Crystal record: Ca2GeSe4 (Ama2)

This crystal was derived from Sr2GeSe4 (Ama2) by replacing Sr by Ca.

Method
Our DFT code relaxed the cell in r2SCAN, with our DFT code's soft PAW datasets, plane waves to 500 eV, Gaussian smearing of 0.02 eV. That geometry also served for the hybrid HSE06 (VASP). A copy was also relaxed with PBEsol (our DFT code).

Computing times, on virtual CPUs of a shared AMD EPYC server
Method | k-points | One run
r2SCAN (our DFT code) | 3×5×5 | 2.8 min on 1 CPU
PBEsol (our DFT code) | 3×5×5 | 1.7 min on 1 CPU
r2SCAN+SOC (our DFT code) | 3×5×5 | 4.3 min on 6 CPUs
TASK (GPAW) | 3×5×5 | not given
HSE06 (VASP) | 2×3×3 | not given
DSH (our DFT code) | 2×3×3 | 2.3 min on 2 CPUs
One run is the wall time to compute the 14-atom cell from scratch, at fixed geometry with those k-points, plus any analysis of its bands, orbitals and charges, which differs between methods. One run of DSH (our DFT code) leaves out the run for its permittivity.

Structure
The crystal is orthorhombic (Ama2). Its primitive cell in extended XYZ format, in Å:
14
Lattice="-10.0586 0 0 0 -5.1799 3.5848 0 5.1799 3.5848" pbc="T T T"
Ge -2.515 2.372 3.307
Ge -7.544 -2.372 3.307
Se -2.515 -0.72 5.748
Se -7.544 0.72 5.748
Se -2.515 0.686 1.652
Se -7.544 -0.686 1.652
Se -0.598 2.364 4.674
Se -9.461 -2.364 4.674
Se -4.432 2.364 4.674
Se -5.627 -2.364 4.674
Ca 0 0 7.156
Ca -5.029 0 7.156
Ca -2.515 -1.997 3.189
Ca -7.544 1.997 3.189

Properties
Property | r2SCAN | HSE06 | PBEsol
Band gap (eV) | 2.01 | 2.60 | 1.50
Formation energy (eV/atom) | −1.424 | n/a | −1.244
Volume per atom (Å³) | 26.68 | n/a | 25.55
Mean static permittivity | 13.3 | n/a | 14.6
Bulk modulus (GPa) | n/a | n/a | 35

In r2SCAN the valence edge is mainly Se p; the conduction edge is mainly Se p and Ge s.

Stability
At 0 K, r2SCAN finds no imaginary vibration at the zone centre, though the machine-learned potential SevenNet-0 finds it unstable, with imaginary vibration in a supercell of 56 atoms (down to 26i cm⁻¹).